Relaxed structures: GeSe2

In GeSe2, a fraction x of the Ge atoms was replaced by Si. Every composition used one cell of 12 atoms with 4 of these sites, and the atoms and the lattice relaxed.

GeSe2 (Fdd2), relaxed in PBE (VASP):
{"group": "Fdd2", "cell": {"a": 8.574, "b": 8.579, "c": 9.654}, "sites": [["Ge", "8a", 0, 0, 0.25], ["Se", "16b", 0.0079, 0.258, 0.625]]}

SiSe2 (Fdd2), relaxed in PBE (VASP):
{"group": "Fdd2", "cell": {"a": 8.465, "b": 8.466, "c": 9.209}, "sites": [["Se", "16b", 0.0135, 0.2636, 0.625], ["Si", "8a", 0, 0, 0.25]]}
